Crystal record: PtPdSn2 (P-3m1)

This crystal was derived from PtCuSn2 (P-3m1; itself made from SnCu by substitution) by replacing Cu by Pd.

How was it computed?
The geometry is from PBE (our DFT code, 420 eV cutoff) under symmetry constraints. Values from the machine-learned potential PET-OMat-S and optB86b-vdW (VASP) follow a separate relaxation.

Computing times, on virtual CPUs of a shared Intel Xeon (Granite Rapids) server
Method | k-points | One run
PBE (our DFT code) | 11×11×7 | 44 s on 1 CPU
optB86b-vdW (VASP) | 11×11×7 | not given
r2SCAN (VASP) | 11×11×7 | not given
PET-OMat-S | n/a | under 1 s on 1 CPU
One run is the wall time to compute the 4-atom cell from scratch, at fixed geometry with those k-points, plus any analysis of its bands, orbitals and charges, which differs between methods.

The density of states is a broadened average over interpolated bands, and can be 20% or more from the value at the Fermi level itself. The Fermi velocity is from interpolated bands, which at times puts it 10 to 20% too low.

Where are the atoms?
The crystal is trigonal, P-3m1 (No. 164), with a = 4.164 Å, c = 5.547 Å. Its sites are Pd 1b (0, 0, 1/2); Sn 2d (1/3, 2/3, 0.246); Pt 1a (0, 0, 0).

What does the calculation predict?
Formation energy (eV/atom): PBE gives −0.542, PET-OMat-S gives −0.555, optB86b-vdW gives −0.572
Volume per atom (Å³): PBE gives 20.82, PET-OMat-S gives 20.79, optB86b-vdW gives 20.30
Bulk modulus (GPa): PBE gives 113, PET-OMat-S gives 108
Density of states at E_F (states/eV per atom): PBE gives 0.44, optB86b-vdW gives 0.42
Shear modulus (GPa): PBE gives 35, PET-OMat-S gives 33
Debye temperature from elasticity (K): PBE gives 219, PET-OMat-S gives 213
Highest phonon at Γ (cm⁻¹): PBE gives 196, PET-OMat-S gives 195
Mean Fermi velocity (10⁵ m/s): PBE gives 8.5, optB86b-vdW gives 8.7

It has no band gap in PBE.

What is known of its stability?
At 0 K, PBE finds no imaginary vibration at the zone centre.